Relaxed structures: C

In a sheet of pure C, one C atom in 32 was replaced by B or N. All runs used one cell of 32 atoms, in which the atoms and the in-plane lattice relaxed.

A sheet of C, relaxed in PBEsol (VASP):
32
Lattice="9.8439 0 0 -4.922 8.5251 0 0 0 13" pbc="T T F"
C 0 0 6.5
C 2.461 0 6.5
C 4.922 0 6.5
C 7.383 0 6.5
C 1.23 0.71 6.5
C 3.691 0.71 6.5
C 6.152 0.71 6.5
C 8.613 0.71 6.5
C -1.23 2.131 6.5
C 1.23 2.131 6.5
C 3.691 2.131 6.5
C 6.152 2.131 6.5
C 0 2.842 6.5
C 2.461 2.842 6.5
C 4.922 2.842 6.5
C 7.383 2.842 6.5
C -2.461 4.263 6.5
C 0 4.263 6.5
C 2.461 4.263 6.5
C 4.922 4.263 6.5
C -1.23 4.973 6.5
C 1.23 4.973 6.5
C 3.691 4.973 6.5
C 6.152 4.973 6.5
C -3.691 6.394 6.5
C -1.23 6.394 6.5
C 1.23 6.394 6.5
C 3.691 6.394 6.5
C -2.461 7.104 6.5
C 0 7.104 6.5
C 2.461 7.104 6.5
C 4.922 7.104 6.5

A sheet of C, relaxed in TPSS (VASP):
32
Lattice="9.8634 0 0 -4.9317 8.5419 0 0 0 13" pbc="T T F"
C 0 0 6.5
C 2.466 0 6.5
C 4.932 0 6.5
C 7.398 0 6.5
C 1.233 0.712 6.5
C 3.699 0.712 6.5
C 6.165 0.712 6.5
C 8.63 0.712 6.5
C -1.233 2.135 6.5
C 1.233 2.135 6.5
C 3.699 2.135 6.5
C 6.165 2.135 6.5
C 0 2.847 6.5
C 2.466 2.847 6.5
C 4.932 2.847 6.5
C 7.398 2.847 6.5
C -2.466 4.271 6.5
C 0 4.271 6.5
C 2.466 4.271 6.5
C 4.932 4.271 6.5
C -1.233 4.983 6.5
C 1.233 4.983 6.5
C 3.699 4.983 6.5
C 6.165 4.983 6.5
C -3.699 6.406 6.5
C -1.233 6.406 6.5
C 1.233 6.406 6.5
C 3.699 6.406 6.5
C -2.466 7.118 6.5
C 0 7.118 6.5
C 2.466 7.118 6.5
C 4.932 7.118 6.5

B substituting for C in a sheet of C, 1 in 32, spin-polarized, relaxed in PBEsol (VASP):
32
Lattice="9.8945 0 0 -4.9473 8.5689 0 0 0 13" pbc="T T F"
B 0 0 6.5
C 2.495 0.011 6.5
C 7.4 0.011 6.5
C 1.292 0.746 6.5
C 3.723 0.716 6.5
C 6.172 0.716 6.5
C 8.603 0.746 6.5
C 3.714 2.144 6.5
C 6.181 2.144 6.5
C 1.257 2.155 6.5
C 8.638 2.155 6.5
C 0 2.859 6.5
C 2.482 2.866 6.5
C 4.947 2.856 6.5
C 7.413 2.866 6.5
C -2.472 4.285 6.5
C 0 4.279 6.5
C 2.472 4.285 6.5
C 4.947 4.281 6.5
C -1.24 4.997 6.5
C 1.239 4.997 6.5
C 3.706 4.987 6.5
C 6.189 4.987 6.5
C -1.241 6.429 6.5
C 1.241 6.429 6.5
C 3.71 6.403 6.5
C 6.185 6.403 6.5
C -2.471 7.139 6.5
C 0 7.144 6.5
C 2.471 7.139 6.5
C 4.947 7.077 6.5
C 0 8.568 6.5

N substituting for C in a sheet of C, 1 in 32, spin-polarized, relaxed in PBEsol (VASP):
32
Lattice="9.8237 0 0 -4.9119 8.5076 0 0 0 13" pbc="T T F"
N 0 0 6.5
C 1.218 0.703 6.5
C 3.678 0.711 6.5
C 6.146 0.711 6.5
C 8.606 0.703 6.5
C -1.221 2.117 6.5
C 1.221 2.117 6.5
C 3.683 2.127 6.5
C 6.14 2.127 6.5
C 0 2.84 6.5
C 2.454 2.829 6.5
C 4.912 2.836 6.5
C 7.369 2.829 6.5
C -2.455 4.254 6.5
C 0 4.25 6.5
C 2.455 4.254 6.5
C 4.912 4.254 6.5
C -1.231 4.961 6.5
C 1.231 4.961 6.5
C 3.689 4.967 6.5
C 6.135 4.967 6.5
C -3.689 6.391 6.5
C -1.231 6.382 6.5
C 1.231 6.382 6.5
C 3.689 6.391 6.5
C -2.453 7.088 6.5
C 0 7.093 6.5
C 2.453 7.088 6.5
C 4.912 7.101 6.5
C -2.468 8.507 6.5
C 0 8.506 6.5
C 2.468 8.507 6.5

N substituting for C in a sheet of C, 1 in 32, spin-polarized, relaxed in TPSS (VASP):
32
Lattice="9.8448 0 0 -4.9224 8.5259 0 0 0 13" pbc="T T F"
N 0 0 6.5
C 1.225 0.707 6.5
C 3.686 0.713 6.5
C 6.159 0.713 6.5
C 8.62 0.707 6.5
C -1.225 2.123 6.5
C 1.225 2.123 6.5
C 3.692 2.131 6.5
C 6.153 2.131 6.5
C 0 2.846 6.5
C 2.46 2.836 6.5
C 4.922 2.842 6.5
C 7.384 2.836 6.5
C -2.46 4.264 6.5
C 0 4.259 6.5
C 2.46 4.264 6.5
C 4.922 4.263 6.5
C -1.234 4.972 6.5
C 1.234 4.972 6.5
C 3.697 4.977 6.5
C 6.148 4.977 6.5
C -3.696 6.404 6.5
C -1.234 6.396 6.5
C 1.234 6.396 6.5
C 3.696 6.404 6.5
C -2.457 7.103 6.5
C 0 7.109 6.5
C 2.457 7.103 6.5
C 4.922 7.111 6.5
C -2.472 8.525 6.5
C 0 8.524 6.5
C 2.472 8.525 6.5
